Relaxed structures: GaSiGe2

The Si and Ga atoms of GaSiGe2 were arranged in different patterns on the sites that they share. All patterns used one cell of 16 atoms with 8 of these sites, and the atoms and the lattice relaxed.

GaSiGe2 (P2), relaxed in LDA (GPAW):
{"group": "P2", "cell": {"a": 2.747, "b": 7.116, "c": 3.751, "beta": 111.09}, "sites": [["Ga", "1a", 0, 0.0091, 0], ["Ge", "1b", 0, 0.7493, 0.5], ["Ge", "1c", 0.5, 0.4903, 0], ["Si", "1d", 0.5, 0.2513, 0.5]]}

GaSiGe2 (P1), P1 order with 50% unlike pairs, relaxed in LDA (GPAW):
16
Lattice="-5.5142 -0.0079 0.0072 -0.0077 0.027 7.0538 0.0091 7.0468 0.0273" pbc="T T T"
Ge -4.07 3.514 0.07
Ga -5.5 6.962 0.128
Ge -2.05 1.663 1.834
Ge -4.825 1.768 1.764
Si -3.406 5.228 1.785
Si -0.838 5.292 1.833
Ge -0.028 3.54 3.48
Ga -4.072 6.997 3.488
Ge -2.789 3.551 3.579
Si -1.298 6.94 3.59
Si -2.088 5.326 5.235
Ge -3.503 1.742 5.317
Ge -0.704 1.688 5.262
Ga -4.834 5.268 5.32
Ge -1.323 3.614 7.011
Ga -2.754 6.975 7.061

GaSiGe2 (P-1), relaxed in LDA (GPAW):
{"group": "P-1", "cell": {"a": 2.737, "b": 7.014, "c": 7.125, "alpha": 90.23, "beta": 90.57, "gamma": 91.16}, "sites": [["Ga", "2i", 0.3516, 0.8801, 0.3662], ["Ge", "2i", 0.1155, 0.6339, 0.6302], ["Ge", "2i", 0.3416, 0.3715, 0.8779], ["Si", "2i", 0.1062, 0.1225, 0.1173]]}
